Crystal record: Y4Pd2Ag (R-3m)

The starting structure is a calculated one from the Alexandria database (agm005977759).

Method
The geometry is from r2SCAN (our DFT code, 500 eV cutoff) under symmetry constraints. Single-point runs followed with the hybrid HSE06 (our DFT code). Values from PBEsol (our DFT code) and the machine-learned potential PET-OMat-S follow a separate relaxation.

Computing times, on virtual CPUs of a shared Intel Xeon server
Method | k-points | One run
r2SCAN (our DFT code) | 9×9×9 | 77 s on 2 CPUs
r2SCAN (VASP) | 9×9×9 | not given
PBEsol (our DFT code) | 9×9×9 | 91 s on 1 CPU
r2SCAN (our DFT code, second run) | 9×9×9 | 84 s on 1 CPU
HSE06 (our DFT code) | 9×9×9 | 82 s on 16 CPUs
HISS (our DFT code) | 9×9×9 | 82 s on 16 CPUs
PET-OMat-S | n/a | under 1 s on 1 CPU
One run is the wall time to compute the 7-atom cell from scratch, at fixed geometry with those k-points, plus any analysis of its bands, orbitals and charges, which differs between methods.

HSE06 tends to make a metal's bands too wide and its moments too large, so a GGA is often nearer to measurement. The density of states is a broadened average over interpolated bands, and can be 20% or more from the value at the Fermi level itself.

Structure
The crystal is trigonal (R-3m). Its primitive cell in POSCAR format:
Y4Pd2Ag
1.0
-2.4865 4.3067 0
-2.4865 -4.3067 0
2.4865 1.4356 8.0455
Y Pd Ag
4 2 1
Direct
0.1277 0.2554 0.383
0.8723 0.7446 0.617
0.3784 0.7568 0.1353
0.6216 0.2432 0.8647
0.2501 0.5002 0.7503
0.7499 0.4998 0.2497
0 0 0

Properties
Property | Method and value
Formation energy (eV/atom) | r2SCAN gives −0.568, PBEsol gives −0.532, PET-OMat-S gives −0.556
Volume per atom (Å³) | r2SCAN gives 24.62, PBEsol gives 23.82, PET-OMat-S gives 24.96
Bulk modulus (GPa) | PBEsol gives 74, PET-OMat-S gives 67
Density of states at E_F (states/eV per atom) | r2SCAN gives 0.68, HSE06 gives 0.58, PBEsol gives 0.77
Shear modulus (GPa) | PBEsol gives 22, PET-OMat-S gives 19
Debye temperature from elasticity (K) | PBEsol gives 210, PET-OMat-S gives 199
Highest phonon at Γ (cm⁻¹) | PBEsol gives 164, PET-OMat-S gives 161

It has no band gap in r2SCAN. It has none in HSE06 or HISS either.

Stability
At 0 K, PBEsol finds no imaginary vibration at the zone centre.